Relaxed structures: Cs2BiF6

One point defect at a time was put into Cs2BiF6: F vacancy; Cs vacancy; F interstitial. The perfect cell has 27 atoms. Its lattice was held, and the atoms relaxed.

A neutral F vacancy in Cs2BiF6 (P-3m1), 27-atom cell, relaxed in r2SCAN:
26
Lattice="6.5047 0 5.0185 -3.2523 5.6332 5.0185 -3.2523 -5.6332 5.0185" pbc="T T T"
F 1.401 -0.744 3.84
F -1.472 -0.821 3.941
F -0.116 1.75 3.934
Bi -0.013 0.057 5.011
F -1.598 -4.768 5.994
F -3.093 3.737 6.004
F 0.053 -1.619 6.114
F 1.459 0.917 6.069
F 5.351 0.674 6.202
F -1.452 0.829 6.178
Cs -3.371 -2.017 6.402
Cs 3.428 -2.005 6.499
Cs 0.054 3.932 6.626
Cs 0.101 -3.635 8.492
Cs -3.136 1.852 8.536
Cs 3.024 1.767 8.617
F 1.688 -0.899 8.816
F -1.894 -0.991 8.923
F 0.007 1.865 8.877
F 3.118 -3.668 8.982
F 1.39 4.899 9.028
Bi -0.064 -0.072 10.037
F -1.588 1.032 11.219
F 1.544 0.781 11.337
F 0.011 -1.878 11.435
Bi 0.1 -0.065 14.771

A neutral F vacancy in Cs2BiF6 (P-3m1), 27-atom cell, relaxed in PBEsol:
26
Lattice="6.4731 0 5.0357 -3.2366 5.6059 5.0357 -3.2366 -5.6059 5.0357" pbc="T T T"
F 1.454 -0.794 3.811
F -1.577 -0.864 3.939
F -0.174 1.908 3.962
Bi -0.024 0.078 5.062
F -1.548 -4.786 5.771
F -3.09 3.721 5.83
F 5.291 0.693 6.089
F 0.066 -1.735 6.173
F 1.575 0.978 6.153
F -1.579 0.827 6.302
Cs -3.15 -2.123 6.365
Cs 3.361 -1.818 6.488
Cs -0.08 3.813 6.613
Cs -0.008 -3.714 8.493
Cs 3.129 1.706 8.638
Cs -3.126 2.013 8.551
F 2.989 -3.607 8.878
F 1.313 4.811 8.948
F 0.039 1.745 9.035
F -1.569 -1.053 9.14
F 1.563 -0.913 9.07
Bi -0.013 -0.039 10.239
F -1.599 0.949 11.276
F 1.526 0.852 11.459
F 0.104 -1.688 11.64
Bi 0.035 -0.055 14.653

A neutral Cs vacancy in Cs2BiF6 (P-3m1), 27-atom cell, relaxed in r2SCAN:
{"group": "R3", "cell": {"a": 11.266, "c": 15.056}, "sites": [["Bi", "9b", 0.0003, 0.6611, 0.3304], ["Cs", "3a", 0, 0, 0.2357], ["Cs", "3a", 0, 0, 0.897], ["Cs", "9b", 0.0007, 0.3208, 0.4347], ["F", "9b", 0.0024, 0.5123, 0.5895], ["F", "9b", 0.0025, 0.8261, 0.0741], ["F", "9b", 0.0053, 0.82, 0.7469], ["F", "9b", 0.0084, 0.5154, 0.9245], ["F", "9b", 0.1502, 0.6706, 0.0738], ["F", "9b", 0.1716, 0.8247, 0.5925]]}

A neutral Cs vacancy in Cs2BiF6 (P-3m1), 27-atom cell, relaxed in PBEsol:
{"group": "R3", "cell": {"a": 11.212, "c": 15.107}, "sites": [["Bi", "9b", 0.0057, 0.6718, 0.6638], ["Cs", "3a", 0, 0, 0.235], ["Cs", "3a", 0, 0, 0.896], ["Cs", "9b", 0.001, 0.3183, 0.4358], ["F", "9b", 0.0023, 0.5105, 0.5897], ["F", "9b", 0.0038, 0.8282, 0.0741], ["F", "9b", 0.0058, 0.8211, 0.7464], ["F", "9b", 0.0092, 0.5151, 0.9248], ["F", "9b", 0.1524, 0.6711, 0.0735], ["F", "9b", 0.1728, 0.8244, 0.5922]]}

A neutral F interstitial in Cs2BiF6 (P-3m1), 27-atom cell, relaxed in r2SCAN:
{"group": "R-3", "cell": {"a": 11.266, "c": 15.056}, "sites": [["Bi", "3a", 0, 0, 0], ["Bi", "6c", 0, 0, 0.3521], ["Cs", "18f", 0.0034, 0.3206, 0.8991], ["F", "3b", 0, 0, 0.5], ["F", "18f", 0.0015, 0.8296, 0.9216], ["F", "18f", 0.0038, 0.1458, 0.7307], ["F", "18f", 0.0057, 0.1745, 0.3971]]}

A neutral F interstitial in Cs2BiF6 (P-3m1), 27-atom cell, relaxed in PBEsol:
{"group": "R-3", "cell": {"a": 11.212, "c": 15.107}, "sites": [["Bi", "3a", 0, 0, 0], ["Bi", "6c", 0, 0, 0.3521], ["Cs", "18f", 0.0003, 0.6614, 0.434], ["F", "3b", 0, 0, 0.5], ["F", "18f", 0.0024, 0.1487, 0.7329], ["F", "18f", 0.0028, 0.1807, 0.3964], ["F", "18f", 0.0036, 0.8392, 0.9237]]}
